Relaxed structures: Co4Pt2Cu

Films of Co4Pt2Cu with (11-20) faces were cut to different thicknesses. Each has the bulk's composition, and bare surfaces. Indices refer to the conventional cell of the ordered crystal (R-3m). The in-plane lattice was held at the bulk's, and all atoms relaxed.

The (11-20) surface of Co4Pt2Cu (R-3m), 3.9 Å film, spin-polarized, relaxed in PBEsol:
21
Lattice="14.6074 0.0011 0 -0.4662 4.4944 0 0 0 15.6092" pbc="T T F"
Pt 10.383 0.304 6.449
Pt 3.758 4.191 6.449
Cu -0.233 2.247 6.632
Co 1.957 0.948 6.714
Co 8.076 1.578 6.684
Co 6.065 2.917 6.684
Co 12.184 3.548 6.714
Cu 0 0 7.805
Co 6.242 0.667 7.805
Co 12.367 1.247 7.805
Pt 3.999 1.943 7.805
Pt 10.142 2.552 7.805
Co 1.774 3.248 7.805
Co 7.899 3.828 7.805
Co 1.957 0.948 8.895
Co 8.076 1.578 8.925
Co 6.065 2.917 8.925
Co 12.184 3.548 8.895
Cu -0.233 2.247 8.977
Pt 10.383 0.304 9.16
Pt 3.758 4.191 9.16

The (11-20) surface of Co4Pt2Cu (R-3m), 5.2 Å film, spin-polarized, relaxed in PBEsol:
28
Lattice="14.6074 0.0011 0 -0.4662 4.4944 0 0 0 16.9138" pbc="T T F"
Pt 10.374 0.299 6.431
Pt 3.767 4.196 6.431
Cu -0.233 2.247 6.705
Co 1.944 0.935 6.809
Co 8.087 1.593 6.763
Co 6.054 2.902 6.763
Co 12.198 3.561 6.809
Pt 3.984 1.952 7.702
Pt 10.157 2.543 7.702
Cu 0 0 7.796
Co 6.258 0.639 7.773
Co 12.393 1.252 7.77
Co 1.748 3.244 7.77
Co 7.883 3.857 7.773
Co 1.982 0.996 9.144
Co 8.116 1.609 9.141
Cu -0.233 2.247 9.118
Co 6.025 2.886 9.141
Co 12.16 3.499 9.144
Pt 10.39 0.296 9.211
Pt 3.751 4.2 9.211
Co 12.431 1.313 10.105
Co 1.71 3.182 10.105
Cu 0 0 10.209
Co 6.287 0.655 10.151
Co 7.854 3.84 10.151
Pt 4.001 1.949 10.483
Pt 10.141 2.546 10.483

The (11-20) surface of Co4Pt2Cu (R-3m), 6.5 Å film, spin-polarized, relaxed in PBEsol:
35
Lattice="14.6074 0.0011 0 -0.4662 4.4944 0 0 0 18.2184" pbc="T T F"
Pt 10.395 0.312 6.444
Pt 3.746 4.183 6.444
Co 8.078 1.582 6.744
Cu -0.233 2.247 6.714
Co 6.064 2.914 6.744
Co 1.929 0.946 6.798
Co 12.212 3.55 6.798
Pt 3.996 1.939 7.687
Pt 10.145 2.557 7.687
Cu 0 0 7.843
Co 6.264 0.669 7.809
Co 12.407 1.276 7.832
Co 1.734 3.22 7.832
Co 7.877 3.827 7.809
Pt 10.397 0.309 9.109
Co 1.942 0.981 9.109
Co 8.077 1.594 9.109
Cu -0.233 2.247 9.109
Co 6.064 2.901 9.109
Co 12.199 3.514 9.109
Pt 3.744 4.186 9.109
Cu 0 0 10.375
Co 6.264 0.669 10.409
Co 12.407 1.276 10.387
Co 1.734 3.22 10.387
Co 7.877 3.827 10.409
Pt 3.996 1.939 10.531
Pt 10.145 2.557 10.531
Co 1.929 0.946 11.421
Co 12.212 3.55 11.421
Co 8.078 1.582 11.475
Cu -0.233 2.247 11.505
Co 6.064 2.914 11.475
Pt 10.395 0.312 11.774
Pt 3.746 4.183 11.774
